Tetragonal Y2ZrNi4Si6 from first principles

The starting structure is that of Zr3Cu4Si6 (I4/mmm), with Cu replaced by Ni, and the Zr on one of its sites replaced by Y.

VASP relaxed the atoms and the lattice in PBE, with PBE PAW potentials (Si, Ni_pv, Y_sv, Zr_sv), a 520 eV cutoff, Gaussian smearing of 0.1 eV and 7×7×7 k-points along the computed cell's own vectors. The spins are collinear and spin–orbit coupling is left out, so no moment has an orbital part. An atom's moment is the part within a sphere round it, so the atoms' moments needn't add up to the cell's.

Computing times, on virtual CPUs of a shared Intel Xeon server
Method | k-points | Work | Runs | Total CPU time
PBE (VASP) | 7×7×7 | 1 cell of 13 atoms, relaxed | 6 | 5 h
A total includes any relaxation, mostly from another method's geometry, and further runs for band edges, spin states, other properties or references, whose cells and meshes can differ.

The PBE formation energy is against the pure elements, each relaxed by the same method, and has no fitted corrections. In a test on known compounds, such values lay typically 0.05 eV per atom from measured enthalpies, and over 0.18 in one case of ten. It doesn't show whether the crystal is stable against other compounds.

Property | Method and value
Net spin moment of the 13-atom cell | PBE gives 0.00 μB
Formation energy | PBE gives −0.668 eV/atom
Volume | PBE gives 16.18 Å³ per atom

In PBE the state given has no atom with a moment of 0.1 μB or more, and no gap or one of under 0.1 eV. Its spins started with sizes of 1.5 μB on Ni. The crystal was first relaxed from a start with parallel spins, and two other patterns of signs were then tried at that geometry. Both ended with much the same moments as the first. An order that wasn't tried may lie lower. The relaxation kept the symmetry of the atoms and their starting spins. Any distortions of under 0.02 Å were then averaged out.

The crystal is tetragonal, I4/mmm (No. 139), with a = 3.796 Å, c = 29.182 Å. These and the sites are of the conventional cell, and the computed one has 13 atoms.

Element | Site | Position | Spin moment in PBE (μB)
Si | 4d | 0, 1/2, 1/4 | 0.00
Si | 4e | 0, 0, 0.4600 | 0.00
Si | 4e | 0, 0, 0.1256 | 0.00
Ni | 8g | 0, 1/2, 0.0822 | 0.00
Y | 4e | 0, 0, 0.3304 | 0.00
Zr | 2a | 0, 0, 0 | 0.00